Crystal record: HfTa2W3C6 (P4/mmm)

HfTa2W3C6 was modelled from HfTa2Nb3C6 (P4/mmm; itself made from TaC by substitution) by replacing Nb by W.

Structure relaxed by r2SCAN in our DFT code. Relaxed separately: the hybrid HSE06 (our DFT code) and PBEsol (our DFT code).

Computing times, on virtual CPUs of a shared Intel Xeon server
Method | k-points | One run
r2SCAN (our DFT code) | 11×11×3 | 76 s on 1 CPU
r2SCAN (VASP) | 11×11×3 | not given
PBEsol (our DFT code) | 11×11×3 | 49 s on 1 CPU
r2SCAN+D3(BJ)-ATM (our DFT code) | 11×11×3 | 57 s on 1 CPU
HSE06 (our DFT code) | 10×10×3 | 1.8 min on 6 CPUs
HISS (our DFT code) | 10×10×3 | 77 s on 6 CPUs
One run is the wall time to compute the 12-atom cell from scratch, at fixed geometry with those k-points, plus any analysis of its bands, orbitals and charges, which differs between methods.

A machine-learned potential finds that this structure, once disturbed, distorts and gains at least 8 meV per atom. The formation energy's elemental references include diamond-cubic C. HSE06 tends to make a metal's bands too wide and its moments too large, so a GGA is often nearer to measurement. The density of states is a broadened average over interpolated bands, and can be 20% or more from the value at the Fermi level itself.

{"space_group": "P4/mmm (No. 123)", "abc_angstrom": [3.136, 3.136, 13.293], "angles": [90, 90, 90], "sites": [["C", "1a", 0, 0, 0], ["C", "2h", 0.5, 0.5, 0.1694], ["C", "2g", 0, 0, 0.333], ["C", "1d", 0.5, 0.5, 0.5], ["W", "2g", 0, 0, 0.1651], ["W", "1b", 0, 0, 0.5], ["Hf", "1c", 0.5, 0.5, 0], ["Ta", "2h", 0.5, 0.5, 0.3351]]}

Property | Method and value
Formation energy (eV/atom) | r2SCAN gives −0.319, HSE06 gives −0.269, PBEsol gives −0.307
Volume per atom (Å³) | r2SCAN gives 10.90, HSE06 gives 10.78, PBEsol gives 10.73
Bulk modulus (GPa) | PBEsol gives 350
Density of states within 0.4 eV of E_F (states/eV per atom) | r2SCAN gives 0.38, HSE06 gives 0.31, PBEsol gives 0.38

It has no band gap in r2SCAN, and the states at the Fermi level are mainly W d and Ta d. It has none in HSE06 or HISS either.

At 0 K, PBEsol finds no imaginary vibration at the zone centre, though the machine-learned potential PET-MAD-S 1.6 finds it unstable, with imaginary vibration at the zone centre (down to 63i cm⁻¹).